Relaxed structures: LaCu2GaSn

One point defect at a time was put into LaCu2GaSn: Ga-on-Sn antisite; Cu-on-La antisite. The perfect cell has 30 atoms. Its lattice was held, and the atoms relaxed.

LaCu2GaSn (P4/nmm), relaxed in PBEsol:
{"group": "P4/nmm", "origin": 2, "cell": {"a": 4.367, "c": 10.11}, "sites": [["Cu", "2a", 0.25, 0.75, 0], ["Cu", "2c", 0.25, 0.25, 0.3876], ["Ga", "2b", 0.25, 0.75, 0.5], ["La", "2c", 0.25, 0.25, 0.7432], ["Sn", "2c", 0.25, 0.25, 0.137]]}

A neutral Ga-on-Sn antisite in LaCu2GaSn (P4/nmm), 30-atom cell, relaxed in r2SCAN:
{"group": "Cmm2", "cell": {"a": 6.223, "b": 18.67, "c": 10.247}, "sites": [["Cu", "2a", 0, 0, 0.6139], ["Cu", "2b", 0, 0.5, 0.3825], ["Cu", "4c", 0.25, 0.25, 0.0022], ["Cu", "4e", 0, 0.1666, 0.3878], ["Cu", "4e", 0, 0.3332, 0.6189], ["Cu", "8f", 0.2199, 0.0749, 0.9926], ["Ga", "2a", 0, 0, 0.8479], ["Ga", "4c", 0.25, 0.25, 0.5031], ["Ga", "8f", 0.2469, 0.4165, 0.5012], ["La", "2a", 0, 0, 0.2602], ["La", "2b", 0, 0.5, 0.7453], ["La", "4e", 0, 0.1666, 0.7474], ["La", "4e", 0, 0.3325, 0.2554], ["Sn", "2b", 0, 0.5, 0.1276], ["Sn", "4e", 0, 0.1652, 0.1353], ["Sn", "4e", 0, 0.3379, 0.8734]]}

A neutral Ga-on-Sn antisite in LaCu2GaSn (P4/nmm), 30-atom cell, relaxed in PBEsol:
{"group": "Cmm2", "cell": {"a": 6.176, "b": 18.529, "c": 10.11}, "sites": [["Cu", "2a", 0, 0, 0.6114], ["Cu", "2b", 0, 0.5, 0.3834], ["Cu", "4c", 0.25, 0.25, 0.002], ["Cu", "4e", 0, 0.1668, 0.3879], ["Cu", "4e", 0, 0.3329, 0.6198], ["Cu", "8f", 0.2195, 0.0745, 0.9927], ["Ga", "2a", 0, 0, 0.8452], ["Ga", "4c", 0.25, 0.25, 0.5033], ["Ga", "8f", 0.2466, 0.4159, 0.5011], ["La", "2a", 0, 0, 0.2605], ["La", "2b", 0, 0.5, 0.7444], ["La", "4e", 0, 0.1669, 0.748], ["La", "4e", 0, 0.3324, 0.2547], ["Sn", "2b", 0, 0.5, 0.129], ["Sn", "4e", 0, 0.1651, 0.1357], ["Sn", "4e", 0, 0.3386, 0.874]]}

A neutral Cu-on-La antisite in LaCu2GaSn (P4/nmm), 30-atom cell, relaxed in r2SCAN:
30
Lattice="4.4005 4.4005 0 -8.8011 4.4005 0 0 0 10.2466" pbc="T T T"
Cu -0.066 4.576 0.003
Cu -4.35 4.624 0.052
Cu -6.371 6.543 0.096
Sn 0.039 2.226 1.253
Sn -4.509 2.377 1.44
Sn -4.192 6.797 1.552
La 2.176 4.453 2.621
La -2.199 4.38 2.675
Cu -6.54 5.913 2.662
Cu 0.002 2.126 3.852
Cu 0.014 6.496 4.012
Cu -4.459 6.515 4.07
Ga -2.148 2.145 5.099
Ga -4.559 4.301 5.138
Ga -0.019 4.267 5.102
Ga -8.712 4.366 5.115
Ga -6.68 6.415 5.135
Ga -2.231 6.668 5.121
Cu 2.197 4.305 6.199
Cu -2.247 4.365 6.206
Cu -6.641 4.337 6.482
La -0.031 2.076 7.648
La -4.423 6.533 7.624
La -0.057 6.513 7.576
Sn -2.24 4.223 8.788
Sn 2.087 4.26 8.79
Sn -6.625 4.285 9.057
Cu -2.291 2.018 10.239
Cu 4.207 4.378 10.208
Cu -2.202 6.329 10.23

A neutral Cu-on-La antisite in LaCu2GaSn (P4/nmm), 30-atom cell, relaxed in PBEsol:
30
Lattice="4.3673 4.3673 0 -8.7347 4.3673 0 0 0 10.1102" pbc="T T T"
Cu -0.081 4.565 0.006
Cu -4.325 4.652 0.079
Cu -6.262 6.513 0.103
Sn 0.057 2.217 1.207
Sn -4.484 2.397 1.418
Sn -4.088 6.825 1.573
La -2.172 4.342 2.628
La 2.147 4.42 2.579
Cu -6.454 5.852 2.607
Cu 0.004 2.104 3.778
Cu 0.017 6.431 3.956
Cu -4.429 6.455 4.038
Ga -2.133 2.128 5.024
Ga -0.026 4.221 5.034
Ga -8.652 4.332 5.043
Ga -4.521 4.254 5.077
Ga -6.639 6.369 5.076
Ga -2.21 6.6 5.061
Cu -2.236 4.325 6.127
Cu 2.179 4.272 6.103
Cu -6.596 4.299 6.405
La -0.049 2.042 7.547
La -4.388 6.485 7.52
La -0.073 6.454 7.48
Sn -2.243 4.16 8.678
Sn 2.035 4.205 8.652
Sn -6.581 4.259 8.958
Cu -2.272 1.971 10.109
Cu 4.139 4.351 10.051
Cu -2.183 6.266 10.078
